Relaxed structures: Ni6Zn2Ge

One point defect at a time was put into Ni6Zn2Ge: Ge-on-Ni antisite (12-fold site); Ni vacancy (13-fold site); O interstitial. The perfect cell has 27 atoms. Its lattice was held, and the atoms relaxed.

Ni6Zn2Ge (P-62m), relaxed in PBEsol:
{"group": "P-62m", "cell": {"a": 6.76, "c": 2.562}, "sites": [["Ge", "1b", 0, 0, 0.5], ["Ni", "3f", 0, 0.2956, 0], ["Ni", "3g", 0, 0.634, 0.5], ["Zn", "2c", "1/3", "2/3", 0]]}

A neutral Ge-on-Ni antisite (12-fold site) in Ni6Zn2Ge (P-62m), 27-atom cell, relaxed in r2SCAN:
{"group": "Amm2", "cell": {"a": 7.714, "b": 11.734, "c": 6.774}, "sites": [["Ge", "2a", 0, 0, 0.3259], ["Ge", "2b", 0.5, 0, 0.996], ["Ge", "4c", 0.1726, 0, 0.9814], ["Ni", "2b", 0.5, 0, 0.6307], ["Ni", "4c", 0.1694, 0, 0.623], ["Ni", "4c", 0.334, 0, 0.2923], ["Ni", "4d", 0, 0.1442, 0.8509], ["Ni", "4e", 0.5, 0.1804, 0.1837], ["Ni", "8f", 0.1659, 0.1737, 0.1886], ["Ni", "8f", 0.3351, 0.1501, 0.8494], ["Zn", "4d", 0, 0.1806, 0.513], ["Zn", "8f", 0.3351, 0.1685, 0.5017]]}

A neutral Ge-on-Ni antisite (12-fold site) in Ni6Zn2Ge (P-62m), 27-atom cell, relaxed in PBEsol:
{"group": "Amm2", "cell": {"a": 7.685, "b": 11.709, "c": 6.76}, "sites": [["Ge", "2a", 0, 0, 0.3262], ["Ge", "2b", 0.5, 0, 0.9962], ["Ge", "4c", 0.1724, 0, 0.9818], ["Ni", "2b", 0.5, 0, 0.6318], ["Ni", "4c", 0.1694, 0, 0.6244], ["Ni", "4c", 0.334, 0, 0.2931], ["Ni", "4d", 0, 0.1447, 0.8508], ["Ni", "4e", 0.5, 0.1804, 0.1832], ["Ni", "8f", 0.166, 0.174, 0.1879], ["Ni", "8f", 0.335, 0.1504, 0.8492], ["Zn", "4d", 0, 0.1801, 0.5125], ["Zn", "8f", 0.335, 0.1682, 0.5015]]}

A neutral Ni vacancy (13-fold site) in Ni6Zn2Ge (P-62m), 27-atom cell, relaxed in r2SCAN:
{"group": "Amm2", "cell": {"a": 7.714, "b": 11.734, "c": 6.774}, "sites": [["Ge", "2b", 0.5, 0, 0.9888], ["Ge", "4c", 0.1674, 0, 0.995], ["Ni", "2a", 0, 0, 0.2919], ["Ni", "4c", 0.1649, 0, 0.6321], ["Ni", "4c", 0.3328, 0, 0.2878], ["Ni", "4d", 0, 0.1481, 0.853], ["Ni", "4e", 0.5, 0.184, 0.1862], ["Ni", "8f", 0.168, 0.1833, 0.1855], ["Ni", "8f", 0.333, 0.15, 0.8549], ["Zn", "4d", 0, 0.1667, 0.5005], ["Zn", "8f", 0.3354, 0.1623, 0.5036]]}

A neutral Ni vacancy (13-fold site) in Ni6Zn2Ge (P-62m), 27-atom cell, relaxed in PBEsol:
{"group": "Amm2", "cell": {"a": 7.685, "b": 11.709, "c": 6.76}, "sites": [["Ge", "2b", 0.5, 0, 0.9858], ["Ge", "4c", 0.1674, 0, 0.9953], ["Ni", "2a", 0, 0, 0.2929], ["Ni", "4c", 0.165, 0, 0.6336], ["Ni", "4c", 0.3335, 0, 0.2876], ["Ni", "4d", 0, 0.1485, 0.853], ["Ni", "4e", 0.5, 0.1835, 0.1855], ["Ni", "8f", 0.168, 0.183, 0.1852], ["Ni", "8f", 0.3328, 0.1508, 0.855], ["Zn", "4d", 0, 0.1666, 0.5007], ["Zn", "8f", 0.3356, 0.1618, 0.5038]]}

A neutral O interstitial in Ni6Zn2Ge (P-62m), 27-atom cell, relaxed in r2SCAN:
{"group": "Amm2", "cell": {"a": 7.714, "b": 11.734, "c": 6.774}, "sites": [["Ge", "2b", 0.5, 0, 0.9969], ["Ge", "4c", 0.175, 0, 0.0048], ["Ni", "2a", 0, 0, 0.747], ["Ni", "2b", 0.5, 0, 0.3587], ["Ni", "4c", 0.1995, 0, 0.3466], ["Ni", "4c", 0.3345, 0, 0.7035], ["Ni", "4d", 0, 0.1452, 0.1503], ["Ni", "4e", 0.5, 0.1827, 0.8148], ["Ni", "8f", 0.1702, 0.1849, 0.8177], ["Ni", "8f", 0.3379, 0.1512, 0.1451], ["O", "2a", 0, 0, 0.4815], ["Zn", "4d", 0, 0.1751, 0.5072], ["Zn", "8f", 0.3367, 0.1667, 0.4992]]}

A neutral O interstitial in Ni6Zn2Ge (P-62m), 27-atom cell, relaxed in PBEsol:
{"group": "Amm2", "cell": {"a": 7.685, "b": 11.709, "c": 6.76}, "sites": [["Ge", "2a", 0, 0, 0.0008], ["Ge", "4c", 0.3249, 0, 0.0092], ["Ni", "2a", 0, 0, 0.3631], ["Ni", "2b", 0.5, 0, 0.7511], ["Ni", "4c", 0.1659, 0, 0.7071], ["Ni", "4c", 0.3015, 0, 0.3499], ["Ni", "4d", 0, 0.1823, 0.8191], ["Ni", "4e", 0.5, 0.1451, 0.1562], ["Ni", "8f", 0.1621, 0.1516, 0.1496], ["Ni", "8f", 0.3298, 0.1843, 0.8223], ["O", "2b", 0.5, 0, 0.4869], ["Zn", "4e", 0.5, 0.1756, 0.5119], ["Zn", "8f", 0.1636, 0.1666, 0.5031]]}
